Tetragonal Sr2CaAl3 from first principles

Sr2CaAl3 was derived from Sr2CaMg3 (P4/mmm) by replacing Mg by Al.

We optimised the atoms and lattice with plane-wave r2SCAN in our DFT code, keeping the symmetry. For comparison we relaxed it with PBEsol (our DFT code).

Computing times, on virtual CPUs of a shared AMD EPYC server
Method | k-points | One run
r2SCAN (our DFT code) | 9×9×3 | 30 s on 1 CPU
PBEsol (our DFT code) | 9×9×3 | 14 s on 1 CPU
OFR2 (VASP) | 9×9×3 | not given
revTPSS (VASP) | 9×9×3 | not given
HSE06 (our DFT code) | 7×7×3 | 44 s on 2 CPUs
HSE12 (our DFT code) | 7×7×3 | 44 s on 2 CPUs
One run is the wall time to compute the 6-atom cell from scratch, at fixed geometry with those k-points, plus any analysis of its bands, orbitals and charges, which differs between methods.

A machine-learned potential finds that this structure, once disturbed, distorts and gains at least 34 meV per atom. The plasma energy is the unscreened one, from the bands' slopes on the Fermi surface, which was sampled on a fine grid of its own, and not on the k-mesh. It is not the plasmon's energy, which is shifted by transitions between bands. Among metals that have been measured, Drude fits to optical data mostly come within 10% of such values for simple and noble metals. They are up to about 40% lower for transition metals and their compounds, and lower still for strongly correlated ones. The mean over directions is a root mean square. The product ρλ of resistivity and mean free path follows from the Fermi surface alone, which was sampled on a fine grid of its own, and not on the k-mesh. It assumes one mean free path λ for all electrons, and gives neither ρ nor λ by itself. The smaller it is, the less resistivity a thin film's or wire's surfaces add. As a guide to real films it is rough: among metals that have been measured, fits to resistivity against thickness match it for some, and are larger for most, at times tenfold. The mean over directions is a harmonic one.

The crystal is tetragonal, P4/mmm (No. 123), with a = 3.827 Å, c = 11.897 Å. Its sites are Al 1d (1/2, 1/2, 1/2), 2h (1/2, 1/2, 0.1351); Ca 1a (0, 0, 0); Sr 2g (0, 0, 0.3199).

Formation energy (eV/atom): r2SCAN gives −0.147, PBEsol gives −0.133
Volume per atom (Å³): r2SCAN gives 29.05, PBEsol gives 27.77
Drude plasma energy (mean over directions), in eV: r2SCAN gives 4.79, PBEsol gives 4.76
Resistivity times mean free path, ρλ (mean over directions), in 10⁻¹⁶ Ω m²: r2SCAN gives 15.1, PBEsol gives 14.4

It has no band gap in r2SCAN. It has none in HSE06 or HSE12 either. Local-orbital BLYP in the program SIESTA disagrees on the formation energy, giving −0.351 eV/atom.

At 0 K, PBEsol finds no imaginary vibration at the zone centre, though the machine-learned potential SevenNet-0 finds it unstable, with imaginary vibration in a supercell of 24 atoms (down to 97i cm⁻¹).